Relaxed structures: MnAl6

In MnAl6, a fraction x of the Al atoms was replaced by Cd. Every composition used one cell of 14 atoms with 12 of these sites, and the atoms and the lattice relaxed.

MnAl6 (Cmcm), relaxed in r2SCAN (VASP):
{"group": "Cmcm", "cell": {"a": 7.464, "b": 6.39, "c": 8.751}, "sites": [["Al", "8e", 0.1733, 0, 0], ["Al", "8f", 0, 0.358, 0.1002], ["Al", "8g", 0.1832, 0.2873, 0.75], ["Mn", "4c", 0, 0.0416, 0.25]]}

MnAl5Cd (Ama2), relaxed in PBEsol (GPAW):
{"group": "Ama2", "cell": {"a": 8.615, "b": 6.695, "c": 7.734}, "sites": [["Al", "4a", 0, 0, 0.1742], ["Al", "4a", 0, 0, 0.8356], ["Al", "4b", 0.25, 0.2739, 0.813], ["Al", "8c", 0.0949, 0.1445, 0.4984], ["Cd", "4b", 0.25, 0.2926, 0.1743], ["Mn", "4b", 0.25, 0.4435, 0.5061]]}

Mn2Al5Cd7 (C2), spin-polarized, relaxed in PBEsol (GPAW) (doubtful: the cells may differ in a second way, such as a distortion that only some of them made, so their differences needn't come from the stated change):
{"group": "C2", "cell": {"a": 7.099, "b": 8.37, "c": 8.437, "beta": 91.93}, "sites": [["Al", "2a", 0, 0.1559, 0], ["Al", "2a", 0, 0.8369, 0], ["Al", "2b", 0, 0.8099, 0.5], ["Al", "4c", 0.1901, 0.5089, 0.5426], ["Cd", "2b", 0, 0.215, 0.5], ["Cd", "4c", 0.1442, 0.4951, 0.898], ["Cd", "4c", 0.2146, 0.6872, 0.2408], ["Cd", "4c", 0.2208, 0.306, 0.2393], ["Mn", "4c", 0.0326, 0.994, 0.2612]]}

Mn2Al3Cd9 (C2), spin-polarized, relaxed in PBEsol (GPAW):
{"group": "C2", "cell": {"a": 7.075, "b": 8.281, "c": 9.024, "beta": 92.54}, "sites": [["Al", "2a", 0, 0.8349, 0], ["Al", "4c", 0.1623, 0.4946, 0.5831], ["Cd", "2a", 0, 0.1841, 0], ["Cd", "2b", 0, 0.1815, 0.5], ["Cd", "2b", 0, 0.8052, 0.5], ["Cd", "4c", 0.1452, 0.5096, 0.9053], ["Cd", "4c", 0.2093, 0.3184, 0.2498], ["Cd", "4c", 0.2125, 0.6825, 0.2444], ["Mn", "4c", 0.0412, 0.992, 0.25]]}

MnCd6 (Cmcm), spin-polarized, relaxed in PBEsol (GPAW):
{"group": "Cmcm", "cell": {"a": 8.218, "b": 7.253, "c": 9.362}, "sites": [["Cd", "8e", 0.1825, 0, 0], ["Cd", "8f", 0, 0.3441, 0.09], ["Cd", "8g", 0.1825, 0.2987, 0.75], ["Mn", "4c", 0, 0.0256, 0.25]]}
